RhAu4 (Immm)

RhAu4 was modelled from PdCu4 (Immm) by replacing Cu by Au, then replacing Pd by Rh.

Structure relaxed by r2SCAN in our DFT code. Also run on that structure: the hybrid HSE06 (our DFT code). Relaxed separately: PBEsol (our DFT code) and the machine-learned potential SevenNet-l3i5.

Computing times, on virtual CPUs of a shared AMD EPYC server
Method | k-points | One run
r2SCAN (our DFT code) | 12×12×12 | 2.4 min on 1 CPU
r2SCAN (VASP) | 12×12×12 | not given
PBEsol (our DFT code) | 12×12×12 | 88 s on 1 CPU
MS0 (VASP) | 12×12×12 | not given
r2SCAN+rVV10 (our DFT code) | 12×12×12 | 61 s on 1 CPU
HSE06 (our DFT code) | 10×10×10 | 1.7 min on 12 CPUs
SevenNet-l3i5 | n/a | under 1 s on 1 CPU
PBEsol+DMFT (w2dynamics) | 12×12×12 | not given
One run is the wall time to compute the 5-atom cell from scratch, at fixed geometry with those k-points, plus any analysis of its bands, orbitals and charges, which differs between methods. DMFT's k-points and times are for primitive cells, which can have fewer atoms, and one run covers its bands and all the iterations of its loop.

HSE06 tends to make a metal's bands too wide and its moments too large, so a GGA is often nearer to measurement. The density of states is a broadened average over interpolated bands, and can be 20% or more from the value at the Fermi level itself.

data_RhAu4
_symmetry_space_group_name_H-M 'Immm'
_symmetry_Int_Tables_number 71
_cell_length_a 2.84
_cell_length_b 4.079
_cell_length_c 14.434
_cell_angle_alpha 90
_cell_angle_beta 90
_cell_angle_gamma 90
loop_
_atom_site_label
_atom_site_fract_x
_atom_site_fract_y
_atom_site_fract_z
Au1 0 0 0.1978
Au2 0 0 0.4035
Rh1 0 0 0

At 0 K, PBEsol finds no imaginary vibration at the zone centre. In r2SCAN it is unstable against its elements.

Property | Method and value
Formation energy (eV/atom) | r2SCAN gives 0.102, PBEsol gives 0.103, SevenNet-l3i5 gives 0.086
Volume per atom (Å³) | r2SCAN gives 16.72, PBEsol gives 16.27, SevenNet-l3i5 gives 17.29
Bulk modulus (GPa) | PBEsol gives 193, SevenNet-l3i5 gives 147
Density of states at E_F (states/eV per atom) | r2SCAN gives 0.77, HSE06 gives 0.48, PBEsol gives 0.80
Shear modulus (GPa) | PBEsol gives 41, SevenNet-l3i5 gives 23
Debye temperature from elasticity (K) | PBEsol gives 199, SevenNet-l3i5 gives 153
Highest phonon at Γ (cm⁻¹) | PBEsol gives 175, SevenNet-l3i5 gives 140

It has no band gap in r2SCAN, and the states at the Fermi level are mainly Rh d. It has none in HSE06 either. Dynamical mean-field theory (PBEsol+DMFT in w2dynamics; U = 4.5 eV and J = 0.67 eV on Rh d) describes the paramagnet at 600 K. Such results depend on U and J. The paramagnet is a Fermi liquid. It has a mass enhancement of 1.3 and no large unscreened d moment.